Crystal record: YLuNb2O8 (I-4)

YLuNb2O8 was derived from YNbO4 (I41/a) by replacing 50% of the Y by Lu in an ordered pattern.

The geometry is from HSE06 (VASP, 520 eV cutoff) under symmetry constraints. Single-point runs followed with LAK (VASP). Values from r2SCAN (VASP) and the machine-learned potential SevenNet-l3i5 follow a separate relaxation.

Computing times, on virtual CPUs of a shared Intel Xeon server
Method | k-points | One run
HSE06 (VASP) | 3×3×3 | 16 min on 16 CPUs
r2SCAN (VASP) | 7×7×7 | 5.8 min on 4 CPUs
LAK (VASP) | 7×7×7 | 8.6 min on 4 CPUs
TASK (VASP) | 7×7×7 | 4.9 min on 4 CPUs
SevenNet-l3i5 | n/a | 1.2 s on 1 CPU
One run is the wall time to compute the 12-atom cell from scratch, at fixed geometry with those k-points, plus any analysis of its bands, orbitals and charges, which differs between methods. Semilocal runs correct the energies, forces and stresses of HSE06 (VASP) for a coarse k-mesh, and a single run's time leaves them out.

The HSE06 k-mesh is coarse, which can put its gap about 0.05 eV off.

The crystal is tetragonal (I-4). Its primitive cell in extended XYZ format, in Å:
12
Lattice="-2.5827 2.5827 5.4599 2.5827 -2.5827 5.4599 2.5827 2.5827 -5.4599" pbc="T T T"
O 0.908 1.296 4.479
O 1.659 -1.294 3.699
O 1.289 0.924 1.761
O 1.296 -0.908 6.441
O 1.675 1.286 -0.981
O 0.924 3.877 -1.761
O 1.294 1.659 7.221
O 1.286 3.491 0.981
Lu 0 2.583 2.73
Y 0 0 0
Nb 2.583 0 2.73
Nb 0 0 5.46

Y has 8 O at 2.33 to 2.37 Å; Lu has 8 O at 2.31 to 2.35 Å; Nb has 4 O at 1.86 Å.

Property | HSE06 | r2SCAN | SevenNet-l3i5 | LAK
Band gap (eV) | 5.56 | 4.29 | n/a | 4.54
Formation energy (eV/atom) | −3.342 | −3.498 | −3.101 | n/a
Volume per atom (Å³) | 12.14 | 12.15 | 12.50 | n/a
Harmonic-mean hole mass (m_e) | n/a | 2.06 | n/a | n/a

In HSE06 the gap is indirect.

At 0 K, PBEsol in the program VASP finds it unstable against strain.